Relaxed structures: LiCl

Hydrostatic pressure was applied to LiCl. The atoms and the lattice relaxed at each pressure.

LiCl (Fm-3m), relaxed in r2SCAN+D3(BJ) (GPAW):
{"group": "Fm-3m", "cell": {"a": 5.069}, "sites": [["Cl", "4b", 0, 0, 0.5], ["Li", "4a", 0, 0, 0]]}

LiCl (Fm-3m), relaxed in PBE+D3 (SIESTA):
{"group": "Fm-3m", "cell": {"a": 5.108}, "sites": [["Cl", "4b", 0, 0, 0.5], ["Li", "4a", 0, 0, 0]]}

LiCl (Fm-3m), at 2.5 GPa, relaxed in PBEsol (VASP):
{"group": "Fm-3m", "cell": {"a": 4.957}, "sites": [["Cl", "4b", 0, 0, 0.5], ["Li", "4a", 0, 0, 0]]}

LiCl (Fm-3m), at 2.5 GPa, relaxed in PBE (Quantum ESPRESSO):
{"group": "Fm-3m", "cell": {"a": 5.034}, "sites": [["Cl", "4b", 0, 0, 0.5], ["Li", "4a", 0, 0, 0]]}

LiCl (Fm-3m), at 2.5 GPa, relaxed in r2SCAN+D3(BJ) (GPAW):
{"group": "Fm-3m", "cell": {"a": 4.973}, "sites": [["Cl", "4b", 0, 0, 0.5], ["Li", "4a", 0, 0, 0]]}

LiCl (Fm-3m), at 2.5 GPa, relaxed in PBE+D3 (SIESTA):
{"group": "Fm-3m", "cell": {"a": 4.996}, "sites": [["Cl", "4b", 0, 0, 0.5], ["Li", "4a", 0, 0, 0]]}

LiCl (Fm-3m), at 5 GPa, relaxed in PBEsol (VASP):
{"group": "Fm-3m", "cell": {"a": 4.877}, "sites": [["Cl", "4b", 0, 0, 0.5], ["Li", "4a", 0, 0, 0]]}

LiCl (Fm-3m), at 5 GPa, relaxed in PBE (Quantum ESPRESSO):
{"group": "Fm-3m", "cell": {"a": 4.946}, "sites": [["Cl", "4b", 0, 0, 0.5], ["Li", "4a", 0, 0, 0]]}

LiCl (Fm-3m), at 5 GPa, relaxed in r2SCAN+D3(BJ) (GPAW):
{"group": "Fm-3m", "cell": {"a": 4.897}, "sites": [["Cl", "4b", 0, 0, 0.5], ["Li", "4a", 0, 0, 0]]}

LiCl (Fm-3m), at 5 GPa, relaxed in PBE+D3 (SIESTA):
{"group": "Fm-3m", "cell": {"a": 4.909}, "sites": [["Cl", "4b", 0, 0, 0.5], ["Li", "4a", 0, 0, 0]]}

LiCl (Fm-3m), at 7.5 GPa, relaxed in PBEsol (VASP):
{"group": "Fm-3m", "cell": {"a": 4.81}, "sites": [["Cl", "4b", 0, 0, 0.5], ["Li", "4a", 0, 0, 0]]}

LiCl (Fm-3m), at 7.5 GPa, relaxed in PBE (Quantum ESPRESSO):
{"group": "Fm-3m", "cell": {"a": 4.874}, "sites": [["Cl", "4b", 0, 0, 0.5], ["Li", "4a", 0, 0, 0]]}

LiCl (Fm-3m), at 7.5 GPa, relaxed in r2SCAN+D3(BJ) (GPAW):
{"group": "Fm-3m", "cell": {"a": 4.833}, "sites": [["Cl", "4b", 0, 0, 0.5], ["Li", "4a", 0, 0, 0]]}

LiCl (Fm-3m), at 7.5 GPa, relaxed in PBE+D3 (SIESTA):
{"group": "Fm-3m", "cell": {"a": 4.842}, "sites": [["Cl", "4b", 0, 0, 0.5], ["Li", "4a", 0, 0, 0]]}
